Pd3InCu2 (P-3m1)

This crystal was built from Pd3AgCu2 (P-3m1) by replacing Ag by In.

Method
Structure relaxed by r2SCAN in our DFT code. Relaxed separately: the hybrid HSE06 (our DFT code).

Computing times, on virtual CPUs of a shared AMD EPYC server
Method | k-points | One run
r2SCAN (our DFT code) | 15×15×3 | 35 s on 1 CPU
MS0 (VASP) | 15×15×3 | not given
r2SCAN+D3(BJ) (our DFT code) | 15×15×3 | 60 s on 1 CPU
HSE06 (our DFT code) | 12×12×3 | 29 s on 6 CPUs
HSEsol+SOC (our DFT code) | 12×12×3 | 82 s on 16 CPUs
One run is the wall time to compute the 6-atom cell from scratch, at fixed geometry with those k-points, plus any analysis of its bands, orbitals and charges, which differs between methods.

The plasma energy is the unscreened one, from the bands' slopes on the Fermi surface, which was sampled on a fine grid of its own, and not on the k-mesh. It is not the plasmon's energy, which is shifted by transitions between bands. Among metals that have been measured, Drude fits to optical data mostly come within 10% of such values for simple and noble metals. They are up to about 40% lower for transition metals and their compounds, and lower still for strongly correlated ones. The mean over directions is a root mean square. The resistivity is only the part that phonons cause in a perfect, ordered crystal, by the Boltzmann equation with harmonic phonons and no thermal expansion. In tests, half of 74 compounds measured 1.1 to 2 times r2SCAN's value, or 1.2 to 2.1 times PBEsol's, in part from their defects. A quarter measured more, carbides often several times as much, and a few about a third less than was computed. The mean over directions is the inverse of the mean conductivity, and is near a polycrystal's value. HSE06 tends to make a metal's bands too wide and its moments too large, so a GGA is often nearer to measurement.

Structure
The crystal is trigonal (P-3m1). Its primitive cell in fractional coordinates:
a, b, c = 2.903, 2.903, 12.374 Å; α, β, γ = 90°, 90°, 120°
Cu 0.3333 0.6667 0.84
Cu 0.6667 0.3333 0.16
Pd 0 0 0
Pd 0.3333 0.6667 0.3215
Pd 0.6667 0.3333 0.6785
In 0 0 0.5

Stability
At 0 K, r2SCAN finds no imaginary vibration in a supercell of 300 atoms.

Properties
Property | Method and value
Formation energy (eV/atom) | r2SCAN gives −0.095, HSE06 gives −0.198
Volume per atom (Å³) | r2SCAN gives 15.05, HSE06 gives 15.34
Resistivity from phonons at 300 K (mean over directions), in μΩ cm | r2SCAN gives 8.87
Drude plasma energy (mean over directions), in eV | r2SCAN gives 5.90

It has no band gap in r2SCAN. It has none in HSE06 or HSEsol+SOC either.